Relaxed structures: ScZrP2

In ScZrP2, every Zr atom was replaced by Ti, Hf or Ta. Each began in the structure of ScZrP2, and the atoms and the lattice relaxed within its symmetry.

ScZrP2 (P4/mmm), relaxed in BEEF-vdW (VASP):
{"group": "P4/mmm", "cell": {"a": 3.746, "c": 5.291}, "sites": [["P", "1b", 0, 0, 0.5], ["P", "1c", 0.5, 0.5, 0], ["Sc", "1a", 0, 0, 0], ["Zr", "1d", 0.5, 0.5, 0.5]]}

ScZrP2 (P4/mmm), relaxed in rev-vdW-DF2 (Quantum ESPRESSO):
{"group": "P4/mmm", "cell": {"a": 3.731, "c": 5.27}, "sites": [["P", "1b", 0, 0, 0.5], ["P", "1c", 0.5, 0.5, 0], ["Sc", "1a", 0, 0, 0], ["Zr", "1d", 0.5, 0.5, 0.5]]}

ScZrP2 (P4/mmm), relaxed in HSE06 (our DFT code):
{"group": "P4/mmm", "cell": {"a": 3.734, "c": 5.26}, "sites": [["P", "1b", 0, 0, 0.5], ["P", "1c", 0.5, 0.5, 0], ["Sc", "1a", 0, 0, 0], ["Zr", "1d", 0.5, 0.5, 0.5]]}

ScZrP2 (P4/mmm), relaxed in LDA (SIESTA):
{"group": "P4/mmm", "cell": {"a": 3.68, "c": 5.196}, "sites": [["P", "1b", 0, 0, 0.5], ["P", "1c", 0.5, 0.5, 0], ["Sc", "1a", 0, 0, 0], ["Zr", "1d", 0.5, 0.5, 0.5]]}

ScTiP2 (P4/mmm), relaxed in rev-vdW-DF2 (Quantum ESPRESSO):
{"group": "P4/mmm", "cell": {"a": 3.627, "c": 5.109}, "sites": [["P", "1b", 0, 0, 0.5], ["P", "1c", 0.5, 0.5, 0], ["Sc", "1a", 0, 0, 0], ["Ti", "1d", 0.5, 0.5, 0.5]]}

ScTiP2 (P4/mmm), relaxed in r2SCAN+SOC (our DFT code):
{"group": "P4/mmm", "cell": {"a": 3.642, "c": 5.13}, "sites": [["P", "1b", 0, 0, 0.5], ["P", "1c", 0.5, 0.5, 0], ["Sc", "1a", 0, 0, 0], ["Ti", "1d", 0.5, 0.5, 0.5]]}

ScTiP2 (P4/mmm), relaxed in HSE06 (our DFT code):
{"group": "P4/mmm", "cell": {"a": 3.626, "c": 5.086}, "sites": [["P", "1b", 0, 0, 0.5], ["P", "1c", 0.5, 0.5, 0], ["Sc", "1a", 0, 0, 0], ["Ti", "1d", 0.5, 0.5, 0.5]]}

ScTiP2 (P4/mmm), relaxed in LDA (SIESTA):
{"group": "P4/mmm", "cell": {"a": 3.572, "c": 5.028}, "sites": [["P", "1b", 0, 0, 0.5], ["P", "1c", 0.5, 0.5, 0], ["Sc", "1a", 0, 0, 0], ["Ti", "1d", 0.5, 0.5, 0.5]]}

ScHfP2 (P4/mmm), relaxed in BEEF-vdW (VASP):
{"group": "P4/mmm", "cell": {"a": 3.722, "c": 5.254}, "sites": [["Hf", "1d", 0.5, 0.5, 0.5], ["P", "1b", 0, 0, 0.5], ["P", "1c", 0.5, 0.5, 0], ["Sc", "1a", 0, 0, 0]]}

ScHfP2 (P4/mmm), relaxed in rev-vdW-DF2 (Quantum ESPRESSO):
{"group": "P4/mmm", "cell": {"a": 3.706, "c": 5.233}, "sites": [["Hf", "1d", 0.5, 0.5, 0.5], ["P", "1b", 0, 0, 0.5], ["P", "1c", 0.5, 0.5, 0], ["Sc", "1a", 0, 0, 0]]}

ScHfP2 (P4/mmm), relaxed in r2SCAN+SOC (our DFT code):
{"group": "P4/mmm", "cell": {"a": 3.72, "c": 5.252}, "sites": [["Hf", "1d", 0.5, 0.5, 0.5], ["P", "1b", 0, 0, 0.5], ["P", "1c", 0.5, 0.5, 0], ["Sc", "1a", 0, 0, 0]]}

ScHfP2 (P4/mmm), relaxed in HSE06 (our DFT code):
{"group": "P4/mmm", "cell": {"a": 3.716, "c": 5.238}, "sites": [["Hf", "1d", 0.5, 0.5, 0.5], ["P", "1b", 0, 0, 0.5], ["P", "1c", 0.5, 0.5, 0], ["Sc", "1a", 0, 0, 0]]}

ScHfP2 (P4/mmm), relaxed in LDA (SIESTA):
{"group": "P4/mmm", "cell": {"a": 3.654, "c": 5.159}, "sites": [["Hf", "1d", 0.5, 0.5, 0.5], ["P", "1b", 0, 0, 0.5], ["P", "1c", 0.5, 0.5, 0], ["Sc", "1a", 0, 0, 0]]}

ScTaP2 (P4/mmm), unstable to distortion according to a learned potential, relaxed in rev-vdW-DF2 (Quantum ESPRESSO):
{"group": "P4/mmm", "cell": {"a": 3.634, "c": 5.103}, "sites": [["P", "1b", 0, 0, 0.5], ["P", "1c", 0.5, 0.5, 0], ["Sc", "1a", 0, 0, 0], ["Ta", "1d", 0.5, 0.5, 0.5]]}

ScTaP2 (P4/mmm), unstable to distortion according to a learned potential, relaxed in r2SCAN+SOC (our DFT code):
{"group": "P4/mmm", "cell": {"a": 3.643, "c": 5.111}, "sites": [["P", "1b", 0, 0, 0.5], ["P", "1c", 0.5, 0.5, 0], ["Sc", "1a", 0, 0, 0], ["Ta", "1d", 0.5, 0.5, 0.5]]}

ScTaP2 (P4/mmm), unstable to distortion according to a learned potential, relaxed in HSE06 (our DFT code):
{"group": "P4/mmm", "cell": {"a": 3.626, "c": 5.105}, "sites": [["P", "1b", 0, 0, 0.5], ["P", "1c", 0.5, 0.5, 0], ["Sc", "1a", 0, 0, 0], ["Ta", "1d", 0.5, 0.5, 0.5]]}

ScTaP2 (P4/mmm), unstable to distortion according to a learned potential, relaxed in LDA (SIESTA):
{"group": "P4/mmm", "cell": {"a": 3.583, "c": 5.032}, "sites": [["P", "1b", 0, 0, 0.5], ["P", "1c", 0.5, 0.5, 0], ["Sc", "1a", 0, 0, 0], ["Ta", "1d", 0.5, 0.5, 0.5]]}

ScTaP2 (P4/mmm), held on the lattice of ScZrP2, relaxed in rev-vdW-DF2 (Quantum ESPRESSO):
{"group": "P4/mmm", "cell": {"a": 3.731, "c": 5.27}, "sites": [["P", "1b", 0, 0, 0.5], ["P", "1c", 0.5, 0.5, 0], ["Sc", "1a", 0, 0, 0], ["Ta", "1d", 0.5, 0.5, 0.5]]}

ScTaP2 (P4/mmm), held on the lattice of ScZrP2, relaxed in r2SCAN+SOC (our DFT code):
{"group": "P4/mmm", "cell": {"a": 3.747, "c": 5.294}, "sites": [["P", "1b", 0, 0, 0.5], ["P", "1c", 0.5, 0.5, 0], ["Sc", "1a", 0, 0, 0], ["Ta", "1d", 0.5, 0.5, 0.5]]}

ScTaP2 (P4/mmm), held on the lattice of ScZrP2, relaxed in HSE06 (our DFT code):
{"group": "P4/mmm", "cell": {"a": 3.734, "c": 5.26}, "sites": [["P", "1b", 0, 0, 0.5], ["P", "1c", 0.5, 0.5, 0], ["Sc", "1a", 0, 0, 0], ["Ta", "1d", 0.5, 0.5, 0.5]]}

ScTaP2 (P4/mmm), held on the lattice of ScZrP2, relaxed in LDA (SIESTA):
{"group": "P4/mmm", "cell": {"a": 3.68, "c": 5.197}, "sites": [["P", "1b", 0, 0, 0.5], ["P", "1c", 0.5, 0.5, 0], ["Sc", "1a", 0, 0, 0], ["Ta", "1d", 0.5, 0.5, 0.5]]}
